Crystal record: BaSr3SbBr5 (Imm2)

BaSr3SbBr5 was modelled from Sr4SbBr5 (C2/m) by replacing 25% of the Sr by Ba in an ordered pattern.

We optimised the atoms and lattice with plane-wave r2SCAN in our DFT code, keeping the symmetry. We then ran the hybrid HSE06 (VASP) on the result. For comparison we relaxed it with PBEsol (our DFT code).

Computing times, on virtual CPUs of a shared AMD EPYC server
Method | k-points | One run
r2SCAN (our DFT code) | 5×3×5 | 98 s on 1 CPU
PBEsol (our DFT code) | 5×3×5 | 60 s on 1 CPU
revM06 (VASP) | 3×2×3 | not given
HSE06 (VASP) | 3×2×3 | not given
One run is the wall time to compute the 10-atom cell from scratch, at fixed geometry with those k-points, plus any analysis of its bands, orbitals and charges, which differs between methods.

Spin-orbit coupling is left out of the properties listed below, though the crystal holds Sb. The formation energy's elemental references include the Br2 molecule.

data_BaSr3SbBr5
_symmetry_space_group_name_H-M 'Imm2'
_symmetry_Int_Tables_number 44
_cell_length_a 4.783
_cell_length_b 8.676
_cell_length_c 18.18
_cell_angle_alpha 90
_cell_angle_beta 90
_cell_angle_gamma 90
loop_
_atom_site_label
_atom_site_fract_x
_atom_site_fract_y
_atom_site_fract_z
Br1 0.5 0 0.4942
Br2 0 0.2601 0.3298
Br3 0 0.236 0.6709
Ba1 0 0 0.1883
Sr1 0 0 0.8163
Sr2 0 0.2501 0.5001
Sb1 0 0 0.9997

Ba has 6 Br at 3.33 to 3.42 and 1 Sb at 3.43 Å.

Property | r2SCAN | HSE06 | PBEsol
Band gap (eV) | 1.75 | 2.11 | 1.34
Formation energy (eV/atom) | −2.261 | n/a | −2.010
Volume per atom (Å³) | 37.72 | n/a | 36.18
Mean static permittivity | 8.4 | n/a | 9.3
Bulk modulus (GPa) | n/a | n/a | 24
Harmonic-mean electron mass (m_e) | 0.434 | n/a | 0.382

In r2SCAN the gap is direct; the valence edge is mainly Sb p. revM06 typically makes a semiconductor's gap 1.3 eV too wide. The hybrid revM06 in the program VASP disagrees on the band gap, giving 3.18 eV.

At 0 K, r2SCAN finds no imaginary vibration at the zone centre.